Tetragonal TaNbCu3Ti3 from first principles

TaNbCu3Ti3 was modelled from TaNbCu3Al3 (P4mm; itself made from TaNbAl6 by substitution) by replacing Al by Ti.

We optimised the atoms and lattice with plane-wave r2SCAN, keeping the symmetry. For comparison we relaxed it with the hybrid HSE06, PBEsol and the machine-learned potential PET-OMAD-S.

Computing times, on virtual CPUs of a shared Intel Xeon server
Method | k-points | One run
r2SCAN | 9×9×5 | 2.2 min on 1 CPU
PBEsol | 9×9×5 | 93 s on 1 CPU
HSE06 | 7×7×4 | 4.6 min on 4 CPUs
PET-OMAD-S | n/a | under 1 s on 1 CPU
One run is the wall time to compute the 8-atom cell from scratch, at fixed geometry with those k-points, plus any analysis of its bands, orbitals and charges, which differs between methods.

HSE06 tends to make a metal's bands too wide and its moments too large, so a GGA is often nearer to measurement. The density of states is a broadened average over interpolated bands, and can be 20% or more from the value at the Fermi level itself.

The crystal is tetragonal (P4mm). Its primitive cell in extended XYZ format, in Å:
8
Lattice="-3.9795 0 0 0 -3.9795 0 0 0 7.701" pbc="T T T"
Ti 0 0 3.963
Ti 0 -1.99 1.864
Ti -1.99 0 1.864
Cu -1.99 -1.99 7.544
Cu -1.99 0 5.861
Cu 0 -1.99 5.861
Nb 0 0 7.571
Ta -1.99 -1.99 3.977

Property | Method and value
Formation energy (eV/atom) | r2SCAN gives 0.059, HSE06 gives 0.098, PBEsol gives 0.048, PET-OMAD-S gives 0.046
Volume per atom (Å³) | r2SCAN gives 15.24, HSE06 gives 15.44, PBEsol gives 14.88, PET-OMAD-S gives 14.91
Bulk modulus (GPa) | PBEsol gives 154, PET-OMAD-S gives 141
Density of states at E_F (states/eV per atom) | r2SCAN gives 1.00, HSE06 gives 0.73, PBEsol gives 1.01
Shear modulus (GPa) | PBEsol gives 41, PET-OMAD-S gives 29
Highest phonon at Γ (cm⁻¹) | r2SCAN gives 289, PBEsol gives 290, PET-OMAD-S gives 278

It has no band gap in r2SCAN, and the states at the Fermi level are mainly Ti d and Nb d. It has none in HSE06 either.

At 0 K, r2SCAN finds no imaginary vibration at the zone centre, though PET-OMAD-S finds it unstable, with imaginary vibration in a supercell of 32 atoms (down to 31i cm⁻¹). In r2SCAN it is unstable against its elements.